Relaxed structures: Ir

Hydrostatic pressure was applied to Ir. The atoms and the lattice relaxed at each pressure.

Ir (Fm-3m), relaxed in RPBE (Quantum ESPRESSO):
{"group": "Fm-3m", "cell": {"a": 3.886}, "sites": [["Ir", "4a", 0, 0, 0]]}

Ir (Fm-3m), relaxed in revTPSS (VASP):
{"group": "Fm-3m", "cell": {"a": 3.832}, "sites": [["Ir", "4a", 0, 0, 0]]}

Ir (Fm-3m), relaxed in vdW-DF-C09 (SIESTA):
{"group": "Fm-3m", "cell": {"a": 3.843}, "sites": [["Ir", "4a", 0, 0, 0]]}

Ir (Fm-3m), at 1.5 GPa, relaxed in PBE (VASP):
{"group": "Fm-3m", "cell": {"a": 3.868}, "sites": [["Ir", "4a", 0, 0, 0]]}

Ir (Fm-3m), at 1.5 GPa, relaxed in RPBE (Quantum ESPRESSO):
{"group": "Fm-3m", "cell": {"a": 3.88}, "sites": [["Ir", "4a", 0, 0, 0]]}

Ir (Fm-3m), at 1.5 GPa, relaxed in revTPSS (VASP):
{"group": "Fm-3m", "cell": {"a": 3.828}, "sites": [["Ir", "4a", 0, 0, 0]]}

Ir (Fm-3m), at 3 GPa, relaxed in PBE (VASP):
{"group": "Fm-3m", "cell": {"a": 3.863}, "sites": [["Ir", "4a", 0, 0, 0]]}

Ir (Fm-3m), at 3 GPa, relaxed in RPBE (Quantum ESPRESSO):
{"group": "Fm-3m", "cell": {"a": 3.875}, "sites": [["Ir", "4a", 0, 0, 0]]}

Ir (Fm-3m), at 3 GPa, relaxed in revTPSS (VASP):
{"group": "Fm-3m", "cell": {"a": 3.823}, "sites": [["Ir", "4a", 0, 0, 0]]}

Ir (Fm-3m), at 4.5 GPa, relaxed in PBE (VASP):
{"group": "Fm-3m", "cell": {"a": 3.857}, "sites": [["Ir", "4a", 0, 0, 0]]}

Ir (Fm-3m), at 4.5 GPa, relaxed in RPBE (Quantum ESPRESSO):
{"group": "Fm-3m", "cell": {"a": 3.869}, "sites": [["Ir", "4a", 0, 0, 0]]}

Ir (Fm-3m), at 4.5 GPa, relaxed in revTPSS (VASP):
{"group": "Fm-3m", "cell": {"a": 3.818}, "sites": [["Ir", "4a", 0, 0, 0]]}

Ir (Fm-3m), at 4.5 GPa, relaxed in vdW-DF-C09 (SIESTA):
{"group": "Fm-3m", "cell": {"a": 3.826}, "sites": [["Ir", "4a", 0, 0, 0]]}
